Cs2PdSe2 (Immm)

Cs2PdSe2 was derived from K2PdSe2 (Immm) by replacing K by Cs.

Method
VASP relaxed the cell in r2SCAN, with PBE PAW potentials (Se, Pd, Cs_sv), a 450 eV cutoff, Gaussian smearing of 0.1 eV. That geometry also served for the hybrid HSE06 (VASP). A copy was also relaxed with PBEsol (VASP) and the machine-learned potential PET-OMAD-S.

Computing times, on virtual CPUs of a shared Intel Xeon server
Method | k-points | One run
r2SCAN (VASP) | 12×12×12 | 3.3 min on 8 CPUs
PBEsol (VASP) | 12×12×12 | 4 min on 2 CPUs
r2SCAN0 (VASP) | 4×4×4 | 7.1 min on 16 CPUs
HSE06 (VASP) | 6×6×6 | 36 min on 16 CPUs
PET-OMAD-S | n/a | under 1 s on 1 CPU
One run is the wall time to compute the 5-atom cell from scratch, at fixed geometry with those k-points, plus any analysis of its bands, orbitals and charges, which differs between methods. Semilocal runs correct the energies, forces and stresses of r2SCAN0 (VASP) for a coarse k-mesh, and a single run's time leaves them out.

Structure
The crystal is orthorhombic (Immm). Its primitive cell in extended XYZ format, in Å:
5
Lattice="-1.9311 3.9498 5.3685 1.9311 -3.9498 5.3685 1.9311 3.9498 -5.3685" pbc="T T T"
Cs 0 0 3.297
Cs 0 0 7.44
Se 0 1.613 0
Se 0 6.287 0
Pd 1.931 0 0

Properties
Property | Method and value
Band gap (eV) | r2SCAN gives 1.08, HSE06 gives 1.90, PBEsol gives 0.81
Formation energy (eV/atom) | r2SCAN gives −1.059, PBEsol gives −0.909, PET-OMAD-S gives −0.916
Volume per atom (Å³) | r2SCAN gives 32.76, PBEsol gives 31.25, PET-OMAD-S gives 31.12
Bulk modulus (GPa) | PET-OMAD-S gives 27
Harmonic-mean electron mass (m_e) | r2SCAN gives 1.005
Harmonic-mean hole mass (m_e) | r2SCAN gives 1.22, PBEsol gives 1.03

In r2SCAN the gap is indirect; the valence edge is mainly Pd d and Se p; the conduction edge is mainly Pd d and Se p. r2SCAN0 typically makes a semiconductor's gap 0.7 eV too wide. The hybrid r2SCAN0 in the program VASP disagrees on the band gap, giving 2.74 eV.

Stability
At 0 K, PET-OMAD-S finds no imaginary vibration in a supercell of 40 atoms.